Relaxed structures: Sr2CaIrO6

In Sr2CaIrO6, every O atom was replaced by S or Se. Each began in the structure of Sr2CaIrO6, and the atoms and the lattice relaxed within its symmetry.

Sr2CaIrO6 (P21/c), spin-polarized, not the ground state, relaxed in r2SCAN:
{"group": "P2_1/c", "cell": {"a": 5.751, "b": 5.856, "c": 9.968, "beta": 124.9}, "sites": [["Ca", "2a", 0, 0, 0], ["Ir", "2d", 0.5, 0, 0.5], ["O", "4e", 0.193, 0.5232, 0.7716], ["O", "4e", 0.2702, 0.19, 0.5391], ["O", "4e", 0.3586, 0.7313, 0.5445], ["Sr", "4e", 0.2595, 0.5437, 0.2497]]}

Sr2CaIrO6 (P21/c), spin-polarized, not the ground state, relaxed in PBEsol:
{"group": "P2_1/c", "cell": {"a": 5.709, "b": 5.837, "c": 9.902, "beta": 124.83}, "sites": [["Ca", "2a", 0, 0, 0], ["Ir", "2d", 0.5, 0, 0.5], ["O", "4e", 0.1896, 0.5249, 0.771], ["O", "4e", 0.2693, 0.1896, 0.5405], ["O", "4e", 0.3611, 0.7297, 0.5463], ["Sr", "4e", 0.2607, 0.5466, 0.2497]]}

Sr2CaIrS6 (P21/c), relaxed in PBEsol:
{"group": "P2_1/c", "cell": {"a": 5.611, "b": 7.598, "c": 11.271, "beta": 114.94}, "sites": [["Ca", "2a", 0, 0, 0], ["Ir", "2d", 0.5, 0, 0.5], ["S", "4e", 0.1316, 0.1075, 0.5187], ["S", "4e", 0.2196, 0.5171, 0.7685], ["S", "4e", 0.459, 0.6921, 0.5312], ["Sr", "4e", 0.3059, 0.6095, 0.2553]]}

Sr2CaIrSe6 (P21/c), unstable to distortion according to a learned potential, relaxed in PBEsol:
{"group": "P2_1/c", "cell": {"a": 7.702, "b": 7.611, "c": 10.838, "beta": 125.7}, "sites": [["Ca", "2a", 0, 0, 0], ["Ir", "2d", 0.5, 0, 0.5], ["Se", "4e", 0.124, 0.5873, 0.7886], ["Se", "4e", 0.32, 0.2039, 0.5753], ["Se", "4e", 0.4121, 0.7458, 0.6023], ["Sr", "4e", 0.2717, 0.5599, 0.2717]]}
